Relaxed structures: SiC

The amount of Al in SiC was varied, by putting it in place of one Si atom in cells of 54, 32 and 16 atoms. In each cell the atoms and the lattice relaxed.

SiC (Fm-3m), relaxed in PBE+D3 (GPAW):
{"group": "Fm-3m", "cell": {"a": 4.049}, "sites": [["C", "4b", 0, 0, 0.5], ["Si", "4a", 0, 0, 0]]}

SiC (Fm-3m), relaxed in r2SCAN+D3(BJ) (GPAW):
{"group": "Fm-3m", "cell": {"a": 4.021}, "sites": [["C", "4b", 0, 0, 0.5], ["Si", "4a", 0, 0, 0]]}

Al substituting for Si in SiC (Fm-3m), 3.7% Al, relaxed in r2SCAN (VASP):
{"group": "Fm-3m", "cell": {"a": 12.094}, "sites": [["Al", "4a", 0, 0, 0], ["C", "4b", 0, 0, 0.5], ["C", "24e", 0, 0, 0.1716], ["C", "32f", 0.1669, 0.1669, 0.1669], ["C", "48i", 0, 0.1671, 0.3329], ["Si", "24e", 0, 0, 0.3326], ["Si", "32f", 0.1667, 0.1667, 0.3333], ["Si", "48h", 0, 0.1662, 0.1662]]}

Al substituting for Si in SiC (Fm-3m), 3.7% Al, relaxed in PBE (Quantum ESPRESSO):
{"group": "Fm-3m", "cell": {"a": 12.185}, "sites": [["Al", "4a", 0, 0, 0], ["C", "4b", 0, 0, 0.5], ["C", "24e", 0, 0, 0.1716], ["C", "32f", 0.1669, 0.1669, 0.1669], ["C", "48i", 0, 0.1671, 0.3329], ["Si", "24e", 0, 0, 0.3327], ["Si", "32f", 0.1667, 0.1667, 0.3333], ["Si", "48h", 0, 0.1662, 0.1662]]}

Al substituting for Si in SiC (Fm-3m), 6.25% Al, relaxed in r2SCAN (VASP):
{"group": "Im-3m", "cell": {"a": 8.072}, "sites": [["Al", "2a", 0, 0, 0], ["C", "8c", 0.25, 0.25, 0.25], ["C", "12d", 0, 0.25, 0.5], ["C", "12e", 0, 0, 0.2575], ["Si", "6b", 0, 0, 0.5], ["Si", "24h", 0, 0.2496, 0.2496]]}

Al substituting for Si in SiC (Fm-3m), 6.25% Al, relaxed in PBE (Quantum ESPRESSO):
{"group": "Im-3m", "cell": {"a": 8.13}, "sites": [["Al", "2a", 0, 0, 0], ["C", "8c", 0.25, 0.25, 0.25], ["C", "12d", 0, 0.25, 0.5], ["C", "12e", 0, 0, 0.2576], ["Si", "6b", 0, 0, 0.5], ["Si", "24h", 0, 0.2496, 0.2496]]}

Al substituting for Si in SiC (Fm-3m), 12.5% Al, relaxed in r2SCAN (VASP):
{"group": "Fm-3m", "cell": {"a": 8.091}, "sites": [["Al", "4a", 0, 0, 0], ["C", "8c", 0.25, 0.25, 0.25], ["C", "24e", 0, 0, 0.2555], ["Si", "4b", 0, 0, 0.5], ["Si", "24d", 0, 0.25, 0.25]]}

Al substituting for Si in SiC (Fm-3m), 12.5% Al, relaxed in PBE (Quantum ESPRESSO):
{"group": "Fm-3m", "cell": {"a": 8.15}, "sites": [["Al", "4a", 0, 0, 0], ["C", "8c", 0.25, 0.25, 0.25], ["C", "24e", 0, 0, 0.2556], ["Si", "4b", 0, 0, 0.5], ["Si", "24d", 0, 0.25, 0.25]]}

Al substituting for Si in SiC (Fm-3m), 12.5% Al, relaxed in PBE+D3 (GPAW):
{"group": "Fm-3m", "cell": {"a": 8.129}, "sites": [["Al", "4a", 0, 0, 0], ["C", "8c", 0.25, 0.25, 0.25], ["C", "24e", 0, 0, 0.2555], ["Si", "4b", 0, 0, 0.5], ["Si", "24d", 0, 0.25, 0.25]]}

Al substituting for Si in SiC (Fm-3m), 12.5% Al, relaxed in r2SCAN+D3(BJ) (GPAW):
{"group": "Fm-3m", "cell": {"a": 8.075}, "sites": [["Al", "4a", 0, 0, 0], ["C", "8c", 0.25, 0.25, 0.25], ["C", "24e", 0, 0, 0.2554], ["Si", "4b", 0, 0, 0.5], ["Si", "24d", 0, 0.25, 0.25]]}
